Computed properties of In4Te2SeS (P3m1)

The starting structure is that of InSe (P6_3/mmc), with 1/2 of the Se replaced by Te and 1/4 of the Se replaced by S in one ordered arrangement.

Method
PBE+D3(BJ): plane-wave DFT (GPAW), gave the structure
HSEsol: hybrid DFT (VASP), at the PBE+D3(BJ) geometry
SevenNet-l3i5+D3(BJ): machine-learned potential, relaxed for itself
r2SCAN+D4: meta-GGA DFT (VASP), at the PBE+D3(BJ) geometry

Computing times, on virtual CPUs of a shared server
Method | k-points | One run
PBE+D3(BJ) (GPAW) | 7×7×2 | 2.1 min on 2 CPUs
r2SCAN+D4 (VASP) | 7×7×2 | not given
HSEsol (VASP) | 4×4×1 | not given
SevenNet-l3i5+D3(BJ) | n/a | under 1 s on 1 CPU
One run is the wall time to compute the 8-atom cell from scratch, at fixed geometry with those k-points, plus any analysis of its bands, orbitals and charges, which differs between methods.

Spin-orbit coupling is left out of the properties listed below, though the crystal holds Te. The formation energy's elemental references include the S8 molecule.

Structure
The crystal is trigonal (P3m1). Its primitive cell in extended XYZ format, in Å:
8
Lattice="4.1295 0 0 -2.0647 3.5762 0 0 0 16.9283" pbc="T T T"
S 0 2.384 10.118
Se 2.065 1.192 1.582
In 0 2.384 5.597
In 2.065 1.192 13.939
In 2.065 1.192 11.155
In 0 2.384 2.819
Te 2.065 1.192 7.079
Te 0 2.384 15.425

Properties
Property | Method and value
Band gap (eV) | PBE+D3(BJ) gives 0.16, HSEsol gives 0.70, r2SCAN+D4 gives 0.52
Formation energy (eV/atom) | PBE+D3(BJ) gives −0.381, SevenNet-l3i5+D3(BJ) gives −0.387
Volume per atom (Å³) | PBE+D3(BJ) gives 31.25, SevenNet-l3i5+D3(BJ) gives 31.94
Bulk modulus (GPa) | SevenNet-l3i5+D3(BJ) gives 28

The PBE+D3(BJ) gap is so narrow that the bands may be crossed or inverted.

Stability
At 0 K, SevenNet-l3i5+D3(BJ) finds no imaginary vibration in a supercell of 32 atoms.